Monoclinic La2Sr2S3OCl2 from first principles

This crystal was built from LaPbO2Cl (P21/m) by replacing 75% of the O by S in an ordered pattern, then replacing Pb by Sr.

The geometry is from PBEsol (420 eV cutoff) under symmetry constraints. Values from the hybrid HSE06, the machine-learned potential MACE-MPA-0 and r2SCAN follow a separate relaxation.

Computing times, on virtual CPUs of a shared Intel Xeon server
Method | k-points | One run
PBEsol | 4×6×3 | 3.5 min on 1 CPU
r2SCAN | 4×6×3 | 1.8 min on 2 CPUs
HSE06 | 3×4×2 | 4.2 min on 2 CPUs
MACE-MPA-0 | n/a | under 1 s on 1 CPU
One run is the wall time to compute the 10-atom cell from scratch, at fixed geometry with those k-points, plus any analysis of its bands, orbitals and charges, which differs between methods. Semilocal runs correct the energies, forces and stresses of HSE06 for a coarse k-mesh, and a single run's time leaves them out.

An atom moved by 2.5 Å as the cell relaxed, so its bonds may not be those that it was built with. The cell's proportions changed by 57% as it relaxed. The formation energy's elemental references include the S8 molecule. The HSE06 k-mesh is coarse, which can put its gap about 0.05 eV off.

The crystal is monoclinic, Pm (No. 6), with a = 7.827 Å, b = 4.274 Å, c = 10.889 Å, β = 100.7°. Its sites are O 1a (0.962, 0, 0.9085); S 1b (0.891, 1/2, 0.1312), 1a (0.202, 0, 0.3697), 1b (0.981, 1/2, 0.6611); Cl 1a (0.557, 0, 0.7880), 1b (0.293, 1/2, 0.9856); La 1a (0.117, 0, 0.1136), 1b (0.818, 1/2, 0.8666); Sr 1a (0.185, 0, 0.7724), 1b (0.994, 1/2, 0.4034).

Property | PBEsol | HSE06 | MACE-MPA-0 | r2SCAN
Band gap (eV) | 2.95 | 4.03 | n/a | 3.37
Formation energy (eV/atom) | −2.304 | −2.459 | −2.355 | −2.575
Volume per atom (Å³) | 35.81 | 37.11 | 37.41 | 36.93
Mean static permittivity | 8.1 | n/a | n/a | 8.3
Bulk modulus (GPa) | n/a | n/a | 15 | 14
Harmonic-mean electron mass (m_e) | n/a | 1.039 | n/a | n/a

In PBEsol the gap is nearly direct; the valence edge is mainly S p.

At 0 K, PBEsol finds no imaginary vibration at the zone centre.